Relaxed structures: Ga2PAs

The outermost plane of As on both faces of a (110) film of Ga2PAs was replaced by N or Sb. The film has 32 atoms in its cell. They relaxed, at the in-plane lattice that an earlier step gave it.

A (110) film of Ga2PAs, about 10 Å thick, relaxed in PBEsol:
32
Lattice="6.7751 0 0 0 9.6042 0 0 0 22.3892" pbc="T T F"
As 0.904 0.125 6.366
P 1.874 4.583 7.341
As 4.389 7.229 7.31
Ga 4.135 4.613 7.352
Ga 1.197 2.328 7.559
Ga 6.105 8.869 7.944
Ga 2.418 8.628 8.126
P 5.865 3.651 8.579
P 2.646 1.247 9.066
Ga 5.723 6.04 9.246
Ga 2.163 5.012 9.743
As 1.057 7.176 9.841
Ga 4.57 2.193 10.025
P 5.834 0.215 10.07
Ga 1.13 1.124 10.843
As 4.191 6.016 11.104
As 0.803 3.6 11.286
Ga 4.518 8.491 11.547
P 2.447 9.401 12.319
Ga 1.182 7.422 12.364
As 4.444 2.439 12.548
Ga 5.551 4.603 12.646
Ga 2.336 3.576 13.143
P 6.034 8.368 13.324
P 2.478 5.964 13.81
Ga 5.806 0.988 14.263
Ga 2.717 0.747 14.445
Ga 4.584 7.287 14.83
Ga 0.748 5.002 15.038
P 5.261 5.032 15.049
As 1.002 2.387 15.079
As 4.292 9.49 16.023

A (110) film of Ga2PAs, about 10 Å thick, with N for the outermost As, relaxed in PBEsol:
32
Lattice="6.7751 0 0 0 9.6042 0 0 0 22.6542" pbc="T T F"
P 1.677 3.947 6.964
N 1.106 9.438 7.272
Ga 3.858 4.644 7.405
As 4.41 7.181 7.44
Ga 1.664 1.633 7.563
Ga 6.376 8.72 8.154
Ga 2.5 8.493 8.285
P 5.579 3.77 8.677
Ga 1.217 4.519 9.233
P 3.08 1.004 9.253
Ga 5.416 6.06 9.48
As 1.032 6.939 9.805
P 6.038 0.199 10.212
Ga 4.84 2.237 10.345
Ga 1.388 1.034 10.864
As 0.631 3.321 11.267
As 4.018 6.295 11.387
Ga 4.776 8.581 11.79
Ga 1.452 7.378 12.309
P 2.651 9.416 12.442
As 4.42 2.676 12.849
Ga 2.028 3.555 13.175
Ga 4.604 5.097 13.421
P 6.468 8.611 13.401
P 2.191 5.845 13.978
Ga 5.888 1.122 14.369
Ga 2.989 0.895 14.5
Ga 5.051 7.982 15.091
As 1.023 2.434 15.214
Ga 0.471 4.971 15.249
N 4.493 0.178 15.382
P 5.065 5.669 15.69

A (110) film of Ga2PAs, about 10 Å thick, with Sb for the outermost As, relaxed in PBEsol:
32
Lattice="6.7751 0 0 0 9.6042 0 0 0 22.6542" pbc="T T F"
Sb 0.894 0.135 6.267
Ga 4.152 4.609 7.49
P 1.897 4.655 7.494
As 4.4 7.194 7.456
Ga 1.174 2.424 7.663
Ga 6.1 8.83 8.098
Ga 2.428 8.585 8.255
P 5.867 3.637 8.725
P 2.606 1.247 9.15
Ga 5.738 6.023 9.39
Ga 2.189 5.038 9.894
As 1.053 7.188 10.002
Ga 4.54 2.165 10.127
P 5.829 0.206 10.209
Ga 1.129 1.13 10.96
As 4.205 6.012 11.248
As 0.818 3.603 11.406
Ga 4.517 8.485 11.694
P 2.441 9.41 12.446
Ga 1.152 7.451 12.527
As 4.44 2.428 12.653
Ga 5.577 4.577 12.76
Ga 2.35 3.593 13.264
P 5.993 8.368 13.504
P 2.479 5.978 13.929
Ga 5.816 1.03 14.399
Ga 2.713 0.785 14.556
Ga 4.561 7.192 14.991
As 1.012 2.422 15.199
Ga 0.765 5.006 15.165
P 5.285 4.961 15.161
Sb 4.281 9.48 16.388
